Computed properties of TiSnWSe6 (Cm)

TiSnWSe6 was built from TiSnPtSe6 (Cm; itself made from PtSe2 by substitution) by replacing Pt by W.

We optimised the atoms and lattice with plane-wave PBE+D3(BJ), keeping the symmetry.

Computing times, on virtual CPUs of a shared Intel Xeon (Granite Rapids) server
Method | k-points | One run
PBE+D3(BJ) | 8×5×8 | 3.9 min on 2 CPUs
r2SCAN+rVV10 | 8×5×8 | 4.6 min on 1 CPU
HSE06 | 4×3×4 | 6.1 min on 2 CPUs
One run is the wall time to compute the 9-atom cell from scratch, at fixed geometry with those k-points, plus any analysis of its bands, orbitals and charges, which differs between methods.

A machine-learned potential finds that this structure, once disturbed, distorts and gains at least 15 meV per atom. The density of states is a broadened average over interpolated bands, and can be 20% or more from the value at the Fermi level itself.

data_TiSnWSe6
_symmetry_space_group_name_H-M 'Cm'
_symmetry_Int_Tables_number 8
_cell_length_a 19.129
_cell_length_b 3.462
_cell_length_c 5.958
_cell_angle_alpha 90
_cell_angle_beta 91.7
_cell_angle_gamma 90
loop_
_atom_site_label
_atom_site_fract_x
_atom_site_fract_y
_atom_site_fract_z
Ti1 0.9871 0 0.0045
Se1 0.8887 0 0.7099
Se2 0.4451 0 0.2807
Se3 0.2357 0 0.7407
Se4 0.789 0 0.2421
Se5 0.545 0 0.7506
Se6 0.0986 0 0.2754
Sn1 0.6625 0 0.0084
W1 0.3482 0 0.9878

Property | PBE+D3(BJ)
Formation energy (eV/atom) | −0.568
Volume per atom (Å³) | 21.91
Density of states at E_F (states/eV per atom) | 0.42

It has no band gap in PBE+D3(BJ), and the states at the Fermi level are mainly Se p, W d and Ti d.